Relaxed structures: Ba2OsHO6

In Ba2OsHO6, one Ba atom in 10 was replaced by K, Rb or La. All runs used one cell of 50 atoms, in which the atoms and the lattice relaxed.

Ba2OsHO6 (Cm), spin-polarized, not the ground state, relaxed in r2SCAN:
{"group": "Cm", "cell": {"a": 8.006, "b": 9.054, "c": 5.479, "beta": 133.03}, "sites": [["Ba", "4b", 0.4979, 0.2633, 0.999], ["H", "2a", 0.1866, 0, 0.5799], ["O", "2a", 0.1177, 0.5, 0.9226], ["O", "2a", 0.1809, 0, 0.3976], ["O", "2a", 0.2544, 0.5, 0.5723], ["O", "2a", 0.2822, 0, 0.0504], ["O", "4b", 0.4952, 0.2108, 0.5012], ["Os", "2a", 0.4993, 0, 0.5031]]}

Ba2OsHO6 (Cm), spin-polarized, not the ground state, relaxed in PBEsol:
{"group": "Cm", "cell": {"a": 7.891, "b": 8.976, "c": 5.391, "beta": 132.67}, "sites": [["Ba", "4b", 0.4986, 0.2644, 0.9984], ["H", "2a", 0.1922, 0, 0.593], ["O", "2a", 0.1186, 0.5, 0.9285], ["O", "2a", 0.1817, 0, 0.4002], ["O", "2a", 0.2563, 0.5, 0.5714], ["O", "2a", 0.279, 0, 0.0398], ["O", "4b", 0.4923, 0.2124, 0.4977], ["Os", "2a", 0.4977, 0, 0.501]]}

Ba2OsHO6 (Cm), spin-polarized, not the ground state, relaxed in r2SCAN+D3(BJ):
{"group": "Cm", "cell": {"a": 7.952, "b": 9.002, "c": 5.458, "beta": 133.09}, "sites": [["Ba", "4b", 0.0026, 0.2372, 0.001], ["H", "2a", 0.3147, 0.5, 0.4179], ["O", "2a", 0.2204, 0.5, 0.9524], ["O", "2a", 0.2455, 0, 0.4323], ["O", "2a", 0.319, 0.5, 0.5996], ["O", "2a", 0.3778, 0, 0.0742], ["O", "4b", 0.0048, 0.2882, 0.4991], ["Os", "2a", 0.0004, 0.5, 0.4972]]}

Ba2OsHO6 (Cm), spin-polarized, not the ground state, relaxed in HSE06:
{"group": "Cm", "cell": {"a": 8.046, "b": 9.107, "c": 5.471, "beta": 132.81}, "sites": [["Ba", "4b", 0.5, 0.2651, 0.0013], ["H", "2a", 0.1898, 0, 0.8022], ["O", "2a", 0.1075, 0.5, 0.3001], ["O", "2a", 0.1809, 0, 0.9694], ["O", "2a", 0.2543, 0.5, 0.9252], ["O", "2a", 0.2876, 0, 0.5189], ["O", "4b", 0.4946, 0.2082, 0.4887], ["Os", "2a", 0.4982, 0, 0.493]]}

Ba2OsHO6 (Cm), spin-polarized, not the ground state, relaxed in HSE12s:
{"group": "Cm", "cell": {"a": 8.016, "b": 9.081, "c": 5.451, "beta": 132.81}, "sites": [["Ba", "4b", 0.4999, 0.2653, 0.9983], ["H", "2a", 0.1902, 0, 0.5776], ["O", "2a", 0.1067, 0.5, 0.9131], ["O", "2a", 0.1822, 0, 0.3941], ["O", "2a", 0.2537, 0.5, 0.5829], ["O", "2a", 0.2875, 0, 0.0579], ["O", "4b", 0.4945, 0.2075, 0.5003], ["Os", "2a", 0.4983, 0, 0.5033]]}

K substituting for Ba in Ba2OsHO6 (Cm), 1 in 10, spin-polarized, not the ground state, relaxed in r2SCAN:
50
Lattice="0.0226 -9.026 0.0013 -3.4414 4.5202 8.0643 -8.2576 -4.4919 -3.9954" pbc="T T T"
Ba -8.21 -6.645 -3.96
O -8.286 -4.484 -2.37
O -6.146 -11.608 -1.961
O -6.216 -6.357 -1.961
Os -6.13 -4.488 -1.973
O -8.343 -8.981 -1.693
H -4.854 -9.029 -1.666
O -4.36 -4.488 -1.696
H -8.915 -4.486 -1.634
O -2.722 -9.049 -0.288
O -6.735 -4.458 -0.278
Ba -8.005 -6.853 0.047
Ba 0.001 -6.902 0.006
Ba -3.999 -6.675 -0.032
Ba -3.988 -2.371 0.015
Ba -7.973 -2.089 0.051
O -5.929 -8.939 0.227
O -9.92 -4.544 0.214
O -1.908 -4.525 0.213
O -4.016 -4.534 1.594
O -8.003 -8.982 1.661
O -5.899 -7.082 2.036
O -9.914 -6.383 2.043
O -1.884 -6.412 2.038
Os -9.856 -4.489 2.032
Os -1.869 -4.511 2.027
O -9.97 -2.62 1.972
O -1.917 -2.607 2.002
O -5.877 -1.843 1.976
Os -5.861 -8.992 2.052
O -8.091 -4.487 2.261
H -4.653 -4.547 2.323
O -4.099 0.05 2.307
H -8.588 -9.067 2.428
O -10.452 -4.498 3.723
O -2.49 -4.493 3.707
O -6.473 0.042 3.728
Ba -3.726 -6.881 4.031
Ba -3.793 -2.127 4.001
Ba -7.701 -6.587 4.053
K -7.683 -2.37 4.063
O -5.555 -4.531 4.28
O -9.654 0.081 4.29
O -3.753 -0.015 5.627
O -7.664 -4.486 5.666
Os -5.541 -4.52 6.088
O -5.51 -2.637 6.129
O -5.635 2.604 6.078
O -3.763 -4.571 6.379
H -4.378 -0.003 6.367

K substituting for Ba in Ba2OsHO6 (Cm), 1 in 10, spin-polarized, not the ground state, relaxed in PBEsol:
50
Lattice="0.0295 -8.9663 0.011 -3.3581 4.4844 7.9511 -8.1683 -4.4513 -3.9893" pbc="T T T"
Ba -8.095 -6.591 -3.943
O -8.191 -4.44 -2.368
O -6.065 -11.507 -1.963
O -6.153 -6.32 -1.977
Os -6.065 -4.447 -1.981
O -8.221 -8.906 -1.712
O -4.295 -4.458 -1.693
H -4.795 -8.963 -1.615
H -8.808 -4.449 -1.599
O -2.707 -8.994 -0.266
O -6.669 -4.417 -0.279
Ba -3.932 -6.616 -0.055
Ba -7.886 -6.803 0.019
Ba -3.927 -2.375 -0.008
Ba -7.863 -2.055 0.005
O -9.774 -4.504 0.112
O -5.825 -8.873 0.164
O -1.863 -4.497 0.163
O -7.887 -8.916 1.615
O -3.951 -4.507 1.575
O -9.803 -6.358 1.94
Os -9.726 -4.463 1.946
O -9.83 -2.589 1.89
O -5.796 -1.83 1.914
Os -5.772 -8.92 2
O -5.816 -7.014 1.973
O -1.852 -6.377 1.997
Os -1.833 -4.481 1.99
O -1.892 -2.58 1.952
O -7.96 -4.478 2.189
H -4.57 -4.52 2.34
O -4.019 0.065 2.261
H -8.467 -8.985 2.407
O -10.317 -4.477 3.649
O -2.447 -4.458 3.682
O -6.393 0.062 3.673
Ba -3.711 -2.097 3.93
Ba -3.64 -6.841 3.984
Ba -7.571 -6.523 3.976
K -7.555 -2.363 3.968
O -5.428 -4.5 4.17
O -9.494 0.09 4.153
O -3.683 -0.012 5.548
O -7.531 -4.439 5.575
Os -5.437 -4.501 5.993
O -5.383 -2.617 6.037
O -5.564 2.567 5.951
O -3.662 -4.578 6.3
H -4.293 -0.013 6.321
Ba -3.34 -2.396 7.952

K substituting for Ba in Ba2OsHO6 (Cm), 1 in 10, spin-polarized, not the ground state, relaxed in r2SCAN+D3(BJ):
50
Lattice="0.0245 -8.9718 0.0077 -3.4301 4.4881 8.0272 -8.1876 -4.4602 -3.9586" pbc="T T T"
Ba -8.15 -6.6 -3.933
O -8.225 -4.454 -2.332
Os -6.071 -4.461 -1.955
O -6.091 -11.529 -1.934
O -6.159 -6.329 -1.944
O -8.257 -8.934 -1.683
O -4.3 -4.459 -1.698
H -4.838 -8.973 -1.634
H -8.861 -4.461 -1.601
O -2.673 -8.988 -0.264
O -6.654 -4.434 -0.253
Ba 0.001 -6.853 0.015
Ba -3.973 -6.635 -0.02
Ba -3.964 -2.346 0.024
Ba -7.946 -6.808 0.064
Ba -7.921 -2.086 0.067
O -5.892 -8.897 0.233
O -9.852 -4.503 0.227
O -1.903 -4.493 0.207
O -3.998 -4.497 1.608
O -7.955 -8.927 1.682
O -5.85 -7.036 2.04
O -1.879 -6.384 2.027
Os -9.776 -4.457 2.046
Os -1.854 -4.485 2.022
O -9.884 -2.588 1.995
O -1.896 -2.583 2.004
O -5.844 -1.849 1.982
Os -5.818 -8.946 2.059
O -9.841 -6.35 2.052
O -8.009 -4.462 2.251
H -4.641 -4.516 2.332
O -4.055 0.037 2.286
H -8.546 -9.019 2.444
O -10.352 -4.469 3.743
O -2.453 -4.47 3.71
O -6.411 0.039 3.734
Ba -3.707 -6.841 4.021
Ba -7.654 -6.554 4.048
Ba -3.772 -2.119 3.995
K -7.64 -2.356 4.058
O -5.537 -4.507 4.257
O -9.594 0.077 4.27
O -3.742 -0.009 5.623
O -7.63 -4.46 5.666
Os -5.508 -4.491 6.066
O -5.486 -2.609 6.103
O -5.601 2.58 6.056
O -3.728 -4.535 6.331
H -4.375 -0.005 6.356

K substituting for Ba in Ba2OsHO6 (Cm), 1 in 10, spin-polarized, not the ground state, relaxed in HSE12s:
50
Lattice="0.041 -9.0478 0.0219 -3.4245 4.5198 8.0425 -8.3613 -4.4771 -4.0543" pbc="T T T"
Ba -8.316 -6.658 -3.933
O -8.366 -4.478 -2.418
O -6.175 -11.61 -1.974
O -6.297 -6.33 -1.973
Os -6.234 -4.47 -1.995
H -4.837 -9.041 -1.723
O -8.474 -8.872 -1.714
H -8.97 -4.47 -1.674
O -4.478 -4.481 -1.686
O -2.809 -9.086 -0.336
O -6.874 -4.409 -0.348
Ba -4.022 -6.679 -0.113
Ba -7.961 -1.955 -0.106
Ba -0.022 -6.987 0.025
Ba -7.982 -6.867 0.024
Ba -3.996 -2.421 0.006
O -5.997 -8.884 0.237
O -1.892 -4.562 0.249
O -9.879 -4.503 0.177
O -8.049 -8.972 1.647
O -3.993 -4.607 1.565
O -10.194 -6.301 1.855
O -10.086 -2.734 1.915
O -5.913 -1.801 1.869
Os -5.901 -8.987 2.032
Os -9.911 -4.516 1.955
Os -1.874 -4.501 2.028
O -1.979 -2.624 1.953
O -5.939 -7.096 2.063
O -1.794 -6.375 2.095
O -8.224 -4.609 2.288
H -4.626 -4.599 2.284
O -4.179 0.082 2.295
H -8.61 -9.068 2.417
O -10.554 -4.546 3.599
O -2.533 -4.464 3.662
O -6.538 0.001 3.653
Ba -3.866 -2.11 3.933
Ba -3.724 -6.867 3.982
K -7.693 -2.366 4.041
Ba -7.65 -6.68 4.176
O -5.508 -4.513 4.305
O -9.717 0.108 4.275
O -3.68 0.032 5.528
O -7.64 -4.449 5.596
O -5.71 2.606 5.993
Os -5.54 -4.556 6.081
O -5.425 -2.683 6.156
H -4.291 -0.002 6.265
O -3.799 -4.688 6.462

Rb substituting for Ba in Ba2OsHO6 (Cm), 1 in 10, spin-polarized, not the ground state, relaxed in r2SCAN:
50
Lattice="0.0199 -9.0542 0.0117 -3.4462 4.5242 8.0782 -8.2755 -4.5038 -4.0004" pbc="T T T"
Ba -8.226 -6.669 -3.954
O -8.314 -4.492 -2.376
O -6.172 -11.635 -1.952
Os -6.165 -4.488 -1.958
O -6.257 -6.359 -1.924
O -8.369 -8.992 -1.683
O -4.391 -4.499 -1.682
H -4.845 -9.09 -1.6
H -8.946 -4.493 -1.642
O -2.695 -9.085 -0.257
O -6.785 -4.438 -0.272
Ba -0.004 -6.928 0.015
Ba -3.996 -6.693 -0.027
Ba -3.987 -2.382 0.01
Ba -7.991 -2.062 0.043
Ba -8.02 -6.858 0.065
O -5.935 -8.935 0.226
O -9.971 -4.59 0.204
O -1.911 -4.549 0.222
O -4.025 -4.547 1.594
O -8.004 -8.992 1.678
Os -5.85 -8.993 2.049
O -5.896 -7.083 2.029
O -9.983 -6.425 2.038
Os -9.899 -4.535 2.018
Os -1.877 -4.521 2.036
O -9.99 -2.665 1.956
O -1.932 -2.619 2.002
O -5.862 -1.815 1.954
O -1.881 -6.423 2.057
O -8.131 -4.573 2.238
H -4.66 -4.582 2.322
O -4.086 0.074 2.289
H -8.589 -9.075 2.444
O -10.482 -4.525 3.716
O -2.508 -4.504 3.713
O -6.438 0.083 3.723
Ba -3.811 -2.138 4
Ba -3.731 -6.908 4.05
Ba -7.719 -6.623 4.077
Rb -7.733 -2.374 4.068
O -5.572 -4.589 4.321
O -9.678 0.072 4.316
O -3.774 -0.026 5.628
O -7.664 -4.579 5.741
Os -5.533 -4.567 6.13
O -5.609 2.587 6.12
O -5.51 -2.682 6.154
O -3.754 -4.607 6.406
H -4.392 -0.008 6.373

Rb substituting for Ba in Ba2OsHO6 (Cm), 1 in 10, spin-polarized, not the ground state, relaxed in PBEsol:
50
Lattice="0.0277 -8.9944 0.0253 -3.3615 4.4852 7.9612 -8.1842 -4.4608 -3.9926" pbc="T T T"
Ba -8.114 -6.612 -3.94
O -8.216 -4.445 -2.376
O -6.087 -11.535 -1.951
Os -6.097 -4.448 -1.969
O -6.194 -6.32 -1.944
O -8.245 -8.914 -1.7
O -4.324 -4.471 -1.677
H -8.837 -4.456 -1.61
H -4.786 -9.021 -1.538
O -6.717 -4.397 -0.274
O -2.676 -9.03 -0.229
Ba -7.898 -6.807 0.042
Ba -3.926 -6.636 -0.046
Ba -3.922 -2.387 -0.01
Ba -7.878 -2.027 -0.007
O -9.82 -4.545 0.104
O -5.826 -8.868 0.166
O -1.867 -4.521 0.173
O -7.884 -8.926 1.633
O -3.959 -4.522 1.576
O -9.872 -6.4 1.931
Os -9.764 -4.508 1.935
O -9.841 -2.631 1.878
O -5.781 -1.804 1.889
Os -5.759 -8.923 2.002
O -5.812 -7.017 1.973
O -1.849 -6.389 2.017
Os -1.841 -4.492 2
O -1.906 -2.593 1.952
O -7.997 -4.569 2.171
O -4.007 0.086 2.247
H -4.577 -4.556 2.34
H -8.463 -8.998 2.425
O -10.345 -4.505 3.644
O -2.465 -4.469 3.688
O -6.361 0.096 3.668
Ba -3.726 -2.108 3.931
Ba -3.64 -6.867 4.007
Ba -7.578 -6.558 4.007
Rb -7.599 -2.372 3.971
O -5.45 -4.56 4.211
O -9.512 0.08 4.174
O -3.703 -0.02 5.547
O -7.531 -4.527 5.654
Os -5.429 -4.548 6.034
O -5.538 2.547 5.988
O -5.383 -2.663 6.061
O -3.652 -4.615 6.323
H -4.306 -0.02 6.325
Ba -3.347 -2.421 7.972

Rb substituting for Ba in Ba2OsHO6 (Cm), 1 in 10, spin-polarized, not the ground state, relaxed in r2SCAN+D3(BJ):
50
Lattice="0.0241 -8.9998 0.0181 -3.4359 4.4929 8.0409 -8.205 -4.47 -3.9639" pbc="T T T"
Ba -8.161 -6.622 -3.924
O -8.253 -4.458 -2.336
O -6.113 -11.554 -1.922
O -6.199 -6.328 -1.905
Os -6.105 -4.459 -1.938
O -8.282 -8.947 -1.675
O -4.33 -4.468 -1.684
H -4.826 -9.031 -1.569
H -8.892 -4.466 -1.607
O -2.644 -9.024 -0.234
O -6.702 -4.413 -0.244
Ba 0 -6.879 0.026
Ba -3.967 -6.651 -0.017
Ba -3.962 -2.355 0.018
Ba -7.961 -6.815 0.079
Ba -7.941 -2.06 0.061
O -5.899 -8.891 0.231
O -9.9 -4.547 0.215
O -1.906 -4.513 0.215
O -4.006 -4.508 1.607
O -7.955 -8.936 1.701
O -5.846 -7.036 2.032
O -9.902 -6.389 2.049
O -1.88 -6.396 2.043
Os -9.818 -4.499 2.032
Os -1.861 -4.496 2.03
O -9.911 -2.629 1.975
O -1.907 -2.595 2.007
O -5.832 -1.821 1.959
Os -5.805 -8.945 2.055
O -8.049 -4.537 2.229
H -4.648 -4.552 2.329
O -4.044 0.06 2.266
H -8.546 -9.025 2.462
O -10.382 -4.493 3.736
O -2.47 -4.483 3.715
O -6.375 0.082 3.729
Ba -3.712 -6.869 4.04
Ba -3.792 -2.132 3.99
Ba -7.671 -6.585 4.071
Rb -7.684 -2.355 4.065
O -5.551 -4.558 4.296
O -9.62 0.072 4.298
O -3.762 -0.025 5.622
O -7.629 -4.547 5.739
Os -5.498 -4.535 6.106
O -5.481 -2.653 6.13
O -5.581 2.565 6.09
O -3.717 -4.574 6.358
H -4.387 -0.012 6.361

Rb substituting for Ba in Ba2OsHO6 (Cm), 1 in 10, spin-polarized, not the ground state, relaxed in HSE06:
50
Lattice="0.0128 -9.1058 0.0135 -3.4128 4.5458 8.0845 -8.4955 -4.5359 -4.1257" pbc="T T T"
Ba -8.445 -6.748 -3.969
O -8.497 -4.565 -2.467
O -6.366 -11.684 -2.111
Os -6.359 -4.491 -2.042
O -6.382 -6.365 -1.942
O -8.636 -8.826 -1.754
H -4.908 -9.154 -1.684
H -9.092 -4.514 -1.71
O -4.585 -4.46 -1.738
O -7.003 -4.379 -0.385
O -2.851 -9.158 -0.328
Ba -4.103 -6.731 -0.224
Ba -8.028 -1.893 -0.186
Ba -0.072 -7.069 0.013
Ba -8.05 -6.877 0.044
Ba -4.034 -2.458 -0.005
O -10.045 -4.604 0.106
O -6.069 -8.92 0.19
O -1.881 -4.667 0.245
O -4.018 -4.721 1.521
O -8.133 -9.023 1.625
O -10.429 -6.411 1.785
O -5.918 -1.791 1.826
Os -10.089 -4.629 1.893
O -10.193 -2.828 1.872
O -2.095 -2.641 1.872
Os -5.956 -9.022 2.002
O -6.023 -7.127 2.034
Os -1.899 -4.512 2.029
O -1.711 -6.388 2.191
O -8.392 -4.803 2.233
H -4.657 -4.685 2.241
O -4.198 0.123 2.276
H -8.695 -9.118 2.403
O -10.733 -4.639 3.554
O -6.557 0.001 3.647
O -2.601 -4.452 3.657
Rb -7.841 -2.437 3.933
Ba -3.93 -2.11 3.935
Ba -3.73 -6.898 3.977
Ba -7.702 -6.76 4.209
O -5.574 -4.594 4.324
O -9.825 0.027 4.257
O -3.718 0.05 5.531
O -7.71 -4.546 5.658
O -5.727 2.581 6.043
Os -5.582 -4.63 6.114
O -5.464 -2.738 6.166
H -4.317 0.017 6.285
O -3.828 -4.766 6.486

Rb substituting for Ba in Ba2OsHO6 (Cm), 1 in 10, spin-polarized, not the ground state, relaxed in HSE12s:
50
Lattice="0.0131 -9.0759 0.0073 -3.3965 4.5365 8.0567 -8.4591 -4.5234 -4.1148" pbc="T T T"
Ba -8.41 -6.726 -3.971
O -8.457 -4.558 -2.459
O -6.346 -11.654 -2.122
Os -6.33 -4.478 -2.043
O -6.347 -6.338 -1.941
O -8.601 -8.791 -1.757
H -4.887 -9.121 -1.683
H -9.052 -4.502 -1.71
O -4.568 -4.439 -1.741
O -6.969 -4.365 -0.397
O -2.835 -9.126 -0.339
Ba -4.087 -6.706 -0.226
Ba -8.002 -1.889 -0.187
Ba -0.073 -7.041 0.012
Ba -8.018 -6.855 0.034
Ba -4.018 -2.449 -0.005
O -10.005 -4.592 0.107
O -6.045 -8.894 0.187
O -1.878 -4.663 0.247
O -3.998 -4.71 1.52
O -8.093 -8.994 1.616
O -10.38 -6.379 1.776
O -5.894 -1.779 1.82
Os -10.038 -4.61 1.882
O -10.148 -2.822 1.853
O -2.091 -2.638 1.853
Os -5.931 -8.993 1.987
O -5.996 -7.11 2.014
Os -1.89 -4.496 2.018
O -1.693 -6.361 2.19
O -8.352 -4.78 2.216
H -4.636 -4.667 2.232
O -4.185 0.122 2.267
H -8.654 -9.088 2.386
O -10.676 -4.618 3.53
O -2.588 -4.433 3.634
O -6.53 0.005 3.625
Rb -7.801 -2.428 3.922
Ba -3.907 -2.097 3.922
Ba -3.717 -6.875 3.957
Ba -7.667 -6.73 4.185
O -9.787 0.027 4.242
O -5.555 -4.579 4.31
O -3.698 0.053 5.519
O -7.672 -4.531 5.639
O -5.691 2.585 6.028
Os -5.555 -4.608 6.087
O -5.444 -2.729 6.134
H -4.298 0.019 6.263
O -3.811 -4.735 6.455

La substituting for Ba in Ba2OsHO6 (Cm), 1 in 10, spin-polarized, not the ground state, relaxed in r2SCAN:
50
Lattice="0.0061 -9.0201 -0.0092 -3.4114 4.5204 8.0027 -8.242 -4.5085 -3.9794" pbc="T T T"
Ba -8.261 -11.385 -3.918
O -8.254 -4.572 -2.367
O -5.938 -6.417 -2.194
O -6.209 -11.613 -1.979
Os -6.081 -4.489 -2.029
H -5.01 -8.962 -1.789
O -8.319 -9.056 -1.713
O -4.309 -4.365 -1.747
H -8.867 -4.552 -1.62
O -2.82 -8.902 -0.358
O -6.631 -4.638 -0.323
Ba -7.937 -6.939 -0.034
Ba -4.032 -6.541 -0.049
Ba -7.974 -2.161 0.031
Ba -4.007 -2.298 0.064
O -5.933 -9.12 0.213
O -1.929 -4.462 0.192
O -9.801 -4.297 0.307
O -8.023 -8.989 1.598
O -4.015 -4.461 1.62
O -1.93 -6.417 1.947
O -9.836 -6.374 1.972
Os -1.864 -4.501 2.008
Os -5.902 -0.087 2.045
O -5.831 -7.198 2.087
Os -9.746 -4.488 2.112
O -1.849 -2.594 2.054
O -6.051 -2.048 2.059
H -8.655 -9.059 2.329
O -9.563 -2.562 2.313
O -4.122 -0.18 2.336
O -7.961 -4.561 2.418
H -4.652 -4.437 2.351
O -2.454 -4.549 3.704
O -6.568 -0.188 3.741
O -10.398 -4.541 3.777
Ba -3.744 -6.908 3.889
La -7.569 -2.513 3.943
Ba -7.67 -6.741 4.027
O -5.677 -4.448 4.13
Ba -3.666 -2.148 4.096
O -9.626 0.105 4.166
O -7.767 -4.486 5.501
O -3.654 0.119 5.652
O -5.78 -2.514 5.83
Os -5.611 -4.45 5.963
O -5.581 2.672 5.995
O -3.834 -4.355 6.239
H -4.301 0.061 6.371
Ba -3.398 2.408 7.941

La substituting for Ba in Ba2OsHO6 (Cm), 1 in 10, spin-polarized, not the ground state, relaxed in PBEsol:
50
Lattice="0.0091 -8.9802 0.0028 -3.3231 4.4911 7.8593 -8.1898 -4.4805 -3.9761" pbc="T T T"
Ba -8.168 -11.325 -3.883
O -8.188 -4.541 -2.365
O -5.893 -6.392 -2.214
O -6.157 -11.54 -1.982
Os -6.041 -4.46 -2.044
O -4.265 -4.326 -1.758
O -8.244 -9.05 -1.731
H -4.969 -8.941 -1.73
H -8.784 -4.519 -1.582
O -2.847 -8.845 -0.347
O -6.585 -4.619 -0.331
Ba -7.844 -6.923 -0.118
Ba -3.976 -6.457 -0.088
Ba -3.947 -2.296 0.034
Ba -7.902 -2.145 -0.023
O -5.85 -9.072 0.135
O -1.887 -4.423 0.14
O -9.688 -4.268 0.198
O -7.932 -8.929 1.525
O -3.963 -4.412 1.588
O -9.726 -6.355 1.871
O -1.929 -6.406 1.869
O -6.012 -2.048 1.94
O -5.727 -7.18 2.024
Os -9.643 -4.465 2.016
Os -1.841 -4.491 1.969
O -1.789 -2.582 2.035
Os -5.844 -0.101 1.956
O -9.442 -2.535 2.209
H -8.552 -9.006 2.287
O -7.854 -4.549 2.336
O -4.064 -0.235 2.271
H -4.587 -4.419 2.354
O -6.512 -0.202 3.643
O -2.438 -4.563 3.666
O -10.293 -4.502 3.688
Ba -3.665 -6.932 3.796
La -7.48 -2.536 3.831
Ba -7.561 -6.706 3.912
O -5.575 -4.432 3.992
Ba -3.576 -2.151 4.04
O -9.495 0.11 3.996
O -7.66 -4.493 5.376
O -3.577 0.108 5.566
O -5.719 -2.494 5.678
Os -5.534 -4.425 5.834
O -5.472 2.657 5.856
O -3.759 -4.3 6.141
H -4.207 0.057 6.324
Ba -3.303 2.428 7.78

La substituting for Ba in Ba2OsHO6 (Cm), 1 in 10, spin-polarized, not the ground state, relaxed in r2SCAN+D3(BJ):
50
Lattice="0.002 -8.9658 -0.0108 -3.4024 4.4931 7.9699 -8.1703 -4.4857 -3.9393" pbc="T T T"
O -8.196 -4.541 -2.333
O -5.905 -6.401 -2.158
O -6.146 -11.542 -1.964
Os -6.027 -4.472 -2.005
H -4.99 -8.902 -1.764
O -8.233 -8.995 -1.702
O -4.254 -4.366 -1.738
H -8.82 -4.52 -1.594
O -2.77 -8.865 -0.333
O -6.565 -4.605 -0.293
Ba -7.885 -6.888 -0.013
Ba -0.036 -6.835 0.037
Ba -4.012 -6.53 -0.02
Ba -7.916 -2.158 0.04
Ba -3.982 -2.297 0.065
O -5.893 -9.061 0.212
O -1.927 -4.448 0.185
O -9.748 -4.298 0.311
O -7.975 -8.946 1.612
O -4 -4.448 1.634
O -9.757 -6.352 1.995
O -1.909 -6.389 1.955
Os -1.85 -4.476 2.001
O -1.849 -2.568 2.033
Os -5.852 -0.077 2.047
O -5.802 -7.135 2.082
Os -9.68 -4.464 2.12
O -5.989 -2.035 2.072
H -8.615 -9.005 2.337
O -9.522 -2.538 2.299
O -4.069 -0.15 2.318
O -7.892 -4.514 2.406
H -4.643 -4.416 2.359
O -2.416 -4.512 3.705
O -6.496 -0.176 3.75
O -10.308 -4.517 3.794
Ba -3.721 -6.852 3.902
Ba -7.632 -6.693 4.018
La -7.535 -2.474 3.95
O -5.652 -4.416 4.115
Ba -3.654 -2.13 4.067
O -9.559 0.08 4.156
O -7.73 -4.445 5.5
O -3.659 0.103 5.64
O -5.731 -2.496 5.834
Os -5.576 -4.43 5.947
O -5.561 2.638 5.971
O -3.796 -4.356 6.198
H -4.314 0.05 6.353
Ba -3.406 2.381 7.919

La substituting for Ba in Ba2OsHO6 (Cm), 1 in 10, spin-polarized, not the ground state, relaxed in HSE06:
50
Lattice="0.0394 -9.0947 0.0153 -3.3796 4.5487 7.9702 -8.383 -4.5045 -4.0743" pbc="T T T"
Ba -8.314 -11.429 -3.906
O -8.362 -4.586 -2.465
O -6.029 -6.381 -2.271
Os -6.209 -4.483 -2.081
O -6.316 -11.703 -2.007
O -8.498 -9.207 -1.775
H -4.998 -9.05 -1.81
H -8.936 -4.602 -1.691
O -4.459 -4.324 -1.744
O -2.915 -8.924 -0.42
O -6.811 -4.664 -0.425
Ba -7.896 -7.096 -0.162
Ba -4.05 -6.5 -0.112
Ba -4.107 -2.245 0.038
Ba -8.042 -2.106 0.006
O -5.983 -9.173 0.159
O -1.901 -4.392 0.201
O -9.852 -4.205 0.265
O -8.05 -8.995 1.57
O -4.004 -4.39 1.55
O -2.028 -6.431 1.804
O -9.982 -6.344 1.839
O -6.195 -2.091 1.938
Os -9.831 -4.501 2.025
Os -1.877 -4.536 1.985
Os -5.96 -0.113 1.987
O -5.776 -7.276 2.071
O -1.751 -2.664 2.149
H -8.657 -9.108 2.312
H -4.623 -4.437 2.29
O -9.569 -2.589 2.297
O -4.2 -0.297 2.304
O -8.076 -4.654 2.386
O -2.532 -4.662 3.633
O -10.538 -4.528 3.644
O -6.672 -0.242 3.675
Ba -3.736 -7.064 3.758
La -7.571 -2.563 3.829
Ba -11.698 -2.024 3.776
Ba -7.629 -6.836 3.953
O -5.651 -4.458 4.114
Ba -3.625 -2.182 4.108
O -9.704 0.169 4.101
O -7.754 -4.554 5.425
O -3.579 0.166 5.612
O -5.815 -2.548 5.757
O -5.533 -6.32 5.939
Os -5.628 -4.456 5.921
O -3.876 -4.302 6.272
H -4.213 0.08 6.335

La substituting for Ba in Ba2OsHO6 (Cm), 1 in 10, spin-polarized, not the ground state, relaxed in HSE12s:
50
Lattice="0.036 -9.0666 0.0144 -3.3598 4.5341 7.9414 -8.3479 -4.494 -4.0632" pbc="T T T"
Ba -8.283 -11.4 -3.904
O -8.321 -4.573 -2.452
O -6.003 -6.361 -2.269
Os -6.18 -4.474 -2.077
O -6.286 -11.678 -2.006
O -8.466 -9.182 -1.777
H -4.979 -9.027 -1.799
H -8.894 -4.589 -1.686
O -4.441 -4.32 -1.743
O -2.901 -8.902 -0.424
O -6.778 -4.655 -0.434
Ba -7.865 -7.079 -0.165
Ba -4.041 -6.49 -0.104
Ba -4.087 -2.248 0.033
Ba -8.008 -2.101 0
O -5.961 -9.147 0.157
O -1.9 -4.382 0.204
O -9.812 -4.199 0.265
O -8.013 -8.973 1.567
O -3.984 -4.381 1.551
O -2.017 -6.406 1.8
O -9.93 -6.321 1.831
O -6.16 -2.078 1.93
Os -9.788 -4.49 2.013
Os -1.869 -4.523 1.976
Os -5.93 -0.114 1.976
O -5.754 -7.257 2.055
O -1.744 -2.662 2.132
H -8.62 -9.079 2.301
H -4.603 -4.424 2.283
O -9.537 -2.589 2.278
O -4.18 -0.29 2.288
O -8.043 -4.632 2.375
O -2.518 -4.642 3.613
O -10.494 -4.517 3.62
O -6.635 -0.236 3.654
Ba -3.721 -7.04 3.75
La -7.543 -2.551 3.821
Ba -7.596 -6.809 3.933
O -5.631 -4.445 4.104
Ba -3.609 -2.171 4.085
O -9.659 0.16 4.088
O -7.715 -4.539 5.414
O -3.559 0.161 5.594
O -5.785 -2.549 5.739
O -5.506 -6.298 5.913
Os -5.6 -4.445 5.899
O -3.858 -4.293 6.245
H -4.192 0.077 6.309
Ba -3.306 2.473 7.824
